Relaxed structures: AgAl3

Films of AgAl3 with (010) faces were cut to different thicknesses. Each has the bulk's composition, and bare surfaces. The in-plane lattice was held at the bulk's, and all atoms relaxed.

AgAl3 (Pmmn), relaxed in OFR2 (VASP):
{"group": "Pmmn", "origin": 2, "cell": {"a": 2.894, "b": 3.981, "c": 11.119}, "sites": [["Ag", "2a", 0.25, 0.25, 0.9307], ["Al", "2a", 0.25, 0.25, 0.1844], ["Al", "2a", 0.25, 0.25, 0.4345], ["Al", "2a", 0.25, 0.25, 0.6849]]}

The (010) surface of AgAl3 (Pmmn), 4.0 Å film, relaxed in r2SCAN (VASP):
8
Lattice="11.1691 0 0 0 2.8997 0 0 0 14.9991" pbc="T T F"
Al 7.553 0 6.389
Al 2.219 0 6.522
Al 4.909 0 6.492
Ag 10.305 0 6.63
Ag 0.864 1.45 8.369
Al 6.26 1.45 8.508
Al 8.95 1.45 8.477
Al 3.616 1.45 8.61

The (010) surface of AgAl3 (Pmmn), 4.0 Å film, relaxed in PBEsol (VASP):
8
Lattice="11.1418 0 0 0 2.9049 0 0 0 14.9991" pbc="T T F"
Al 7.563 0 6.392
Al 2.15 0 6.513
Al 4.887 0 6.481
Ag 10.301 0 6.617
Ag 0.841 1.452 8.382
Al 6.255 1.452 8.518
Al 8.992 1.452 8.486
Al 3.578 1.452 8.607

The (010) surface of AgAl3 (Pmmn), 6.0 Å film, relaxed in r2SCAN (VASP):
12
Lattice="11.1691 0 0 0 2.8997 0 0 0 16.9982" pbc="T T F"
Al 2.075 0 6.481
Al 4.856 0 6.469
Al 7.627 0 6.496
Ag 10.399 0 6.63
Ag 0.854 1.45 8.499
Al 3.545 1.45 8.499
Al 6.26 1.45 8.499
Al 9.045 1.45 8.499
Ag 10.399 0 10.368
Al 2.075 0 10.517
Al 4.856 0 10.529
Al 7.627 0 10.502

The (010) surface of AgAl3 (Pmmn), 6.0 Å film, relaxed in PBEsol (VASP):
12
Lattice="11.1418 0 0 0 2.9049 0 0 0 16.9982" pbc="T T F"
Al 4.838 0 6.449
Al 2.031 0 6.481
Al 7.626 0 6.469
Ag 10.378 0 6.631
Ag 0.84 1.452 8.499
Al 3.535 1.452 8.499
Al 6.262 1.452 8.499
Al 9.065 1.452 8.499
Ag 10.378 0 10.368
Al 2.031 0 10.517
Al 4.838 0 10.549
Al 7.626 0 10.529
